Relaxed structures: CaRh3Sn2

One point defect at a time was put into CaRh3Sn2: Ca vacancy; Rh vacancy; Sn-on-Rh antisite. The perfect cell has 36 atoms. Its lattice was held, and the atoms relaxed.

A neutral Ca vacancy in CaRh3Sn2 (P6mm), 36-atom cell, relaxed in r2SCAN:
{"group": "R3m", "cell": {"a": 10.014, "c": 24.749}, "sites": [["Ca", "3a", 0, 0, 0.0433], ["Ca", "3a", 0, 0, 0.2334], ["Ca", "3a", 0, 0, 0.427], ["Ca", "3a", 0, 0, 0.661], ["Ca", "3a", 0, 0, 0.8555], ["Rh", "9b", 0.0059, 0.5029, 0.0368], ["Rh", "9b", 0.0081, 0.5041, 0.3695], ["Rh", "9b", 0.0193, 0.5096, 0.2027], ["Rh", "9b", 0.1682, 0.3365, 0.8705], ["Rh", "9b", 0.1734, 0.3468, 0.0377], ["Rh", "9b", 0.1745, 0.3491, 0.2039], ["Sn", "18c", 0.0012, 0.3299, 0.9535], ["Sn", "18c", 0.0051, 0.3344, 0.7869]]}

A neutral Ca vacancy in CaRh3Sn2 (P6mm), 36-atom cell, relaxed in PBEsol:
{"group": "R3m", "cell": {"a": 9.928, "c": 24.744}, "sites": [["Ca", "3a", 0, 0, 0.1447], ["Ca", "3a", 0, 0, 0.342], ["Ca", "3a", 0, 0, 0.5692], ["Ca", "3a", 0, 0, 0.763], ["Ca", "3a", 0, 0, 0.9552], ["Rh", "9b", 0.0043, 0.5022, 0.4631], ["Rh", "9b", 0.0158, 0.5079, 0.2958], ["Rh", "9b", 0.0161, 0.508, 0.1296], ["Rh", "9b", 0.1701, 0.3403, 0.2969], ["Rh", "9b", 0.1714, 0.3427, 0.964], ["Rh", "9b", 0.1772, 0.3543, 0.1308], ["Sn", "18c", 0.0009, 0.3384, 0.5466], ["Sn", "18c", 0.0052, 0.3374, 0.7134]]}

A neutral Rh vacancy in CaRh3Sn2 (P6mm), 36-atom cell, relaxed in r2SCAN:
35
Lattice="0 10.0139 0 8.6723 5.0069 0 2.8908 5.0069 -8.2498" pbc="T T T"
Ca 8.621 15.021 -8.168
Ca 2.957 5.007 -8.124
Rh 2.839 10.014 -7.453
Rh 4.362 7.558 -7.437
Rh 7.2 7.558 -7.44
Rh 8.728 10.014 -7.417
Rh 4.362 12.47 -7.437
Rh 7.2 12.47 -7.44
Rh 10.12 12.517 -7.432
Rh 10.12 17.525 -7.432
Sn 5.774 6.647 -5.431
Sn 8.692 8.328 -5.377
Sn 2.879 8.361 -5.366
Sn 2.879 11.667 -5.366
Sn 8.692 11.7 -5.377
Sn 5.774 13.381 -5.431
Ca 5.776 10.014 -4.152
Ca 2.881 5.007 -4.106
Ca 8.683 15.021 -4.006
Rh 5.764 5.007 -3.365
Rh 1.455 2.522 -3.283
Rh 1.455 7.492 -3.283
Rh 4.338 7.501 -3.311
Rh 7.213 7.52 -3.339
Rh 2.909 10.014 -3.252
Rh 8.669 10.014 -3.314
Rh 4.338 12.526 -3.311
Rh 7.213 12.508 -3.339
Sn 5.805 6.655 -1.271
Sn 8.634 8.336 -1.265
Sn 8.634 11.692 -1.265
Sn 5.805 13.373 -1.271
Sn 2.902 8.348 -1.228
Sn 2.902 11.679 -1.228
Ca 2.885 5.007 -0.099

A neutral Rh vacancy in CaRh3Sn2 (P6mm), 36-atom cell, relaxed in PBEsol:
35
Lattice="0 9.9277 0 8.5976 4.9638 0 2.8659 4.9638 -8.248" pbc="T T T"
Ca 8.551 14.892 -8.18
Ca 2.93 4.964 -8.127
Rh 4.329 7.505 -7.429
Rh 7.135 7.506 -7.433
Rh 2.822 9.928 -7.446
Rh 8.646 9.928 -7.411
Rh 7.135 12.35 -7.433
Rh 4.329 12.35 -7.429
Rh 10.033 12.408 -7.423
Rh 10.033 17.375 -7.423
Sn 5.726 6.584 -5.428
Sn 2.854 8.289 -5.36
Sn 8.616 8.255 -5.37
Sn 2.854 11.566 -5.36
Sn 8.616 11.601 -5.37
Sn 5.726 13.272 -5.428
Ca 5.726 9.928 -4.2
Ca 2.854 4.964 -4.134
Ca 8.608 14.892 -4.011
Rh 5.71 4.964 -3.355
Rh 1.446 2.502 -3.275
Rh 1.446 7.426 -3.275
Rh 4.3 7.437 -3.304
Rh 7.147 7.457 -3.334
Rh 2.889 9.928 -3.25
Rh 8.594 9.928 -3.306
Rh 4.3 12.418 -3.304
Rh 7.147 12.398 -3.334
Sn 5.756 6.599 -1.265
Sn 8.559 8.261 -1.26
Sn 8.559 11.594 -1.26
Sn 5.756 13.256 -1.265
Sn 2.877 8.284 -1.218
Sn 2.877 11.571 -1.218
Ca 2.859 4.964 -0.165

A neutral Sn-on-Rh antisite in CaRh3Sn2 (P6mm), 36-atom cell, relaxed in r2SCAN:
36
Lattice="0 10.0139 0 8.6723 5.0069 0 2.8908 5.0069 -8.2498" pbc="T T T"
Ca 5.804 10.014 -8.044
Rh 4.322 7.321 -7.382
Rh 7.249 7.319 -7.423
Rh 2.953 10.014 -7.391
Rh 8.653 10.014 -7.433
Rh 10.127 12.503 -7.445
Rh 4.322 12.707 -7.382
Rh 7.249 12.709 -7.423
Rh 10.127 17.538 -7.445
Sn 5.762 15.021 -7.303
Sn 2.882 8.342 -5.376
Sn 8.646 8.363 -5.389
Sn 2.882 11.686 -5.376
Sn 8.646 11.665 -5.389
Sn 5.838 6.932 -5.224
Sn 5.838 13.096 -5.224
Ca 8.643 15.021 -4.372
Ca 2.92 5.007 -4.279
Ca 5.755 10.014 -3.95
Rh 1.403 2.507 -3.366
Rh 1.403 7.507 -3.366
Rh 5.817 5.007 -3.319
Rh 4.306 7.504 -3.284
Rh 2.822 10.014 -3.273
Rh 8.673 10.014 -3.286
Rh 4.306 12.524 -3.284
Rh 7.27 7.518 -3.167
Rh 7.27 12.51 -3.167
Sn 2.839 8.204 -1.328
Sn 2.839 11.823 -1.328
Sn 5.717 6.677 -1.235
Sn 8.769 8.367 -1.204
Sn 8.769 11.66 -1.204
Sn 5.717 13.351 -1.235
Ca 8.502 15.021 -0.451
Ca 5.987 10.014 -0.235

A neutral Sn-on-Rh antisite in CaRh3Sn2 (P6mm), 36-atom cell, relaxed in PBEsol:
36
Lattice="0 9.9277 0 8.5976 4.9638 0 2.8659 4.9638 -8.248" pbc="T T T"
Ca 5.753 9.928 -8.026
Rh 4.277 7.267 -7.378
Rh 7.192 7.264 -7.415
Rh 2.911 9.928 -7.385
Rh 8.596 9.928 -7.425
Rh 10.04 12.396 -7.441
Rh 4.277 12.588 -7.378
Rh 7.192 12.591 -7.415
Rh 10.04 17.387 -7.441
Sn 5.706 14.892 -7.295
Sn 2.854 8.275 -5.367
Sn 8.58 8.292 -5.381
Sn 2.854 11.58 -5.367
Sn 8.58 11.563 -5.381
Sn 5.783 6.88 -5.227
Sn 5.783 12.976 -5.227
Ca 8.568 14.892 -4.407
Ca 2.896 4.964 -4.295
Ca 5.707 9.928 -3.954
Rh 1.391 2.479 -3.354
Rh 1.391 7.448 -3.354
Rh 5.77 4.964 -3.327
Rh 4.268 7.438 -3.278
Rh 2.794 9.928 -3.256
Rh 8.601 9.928 -3.282
Rh 4.268 12.417 -3.278
Rh 7.21 7.446 -3.168
Rh 7.21 12.409 -3.168
Sn 2.821 8.129 -1.314
Sn 2.821 11.726 -1.314
Sn 5.67 6.612 -1.233
Sn 8.687 8.299 -1.202
Sn 8.687 11.556 -1.202
Sn 5.67 13.244 -1.233
Ca 8.443 14.892 -0.51
Ca 5.92 9.928 -0.273
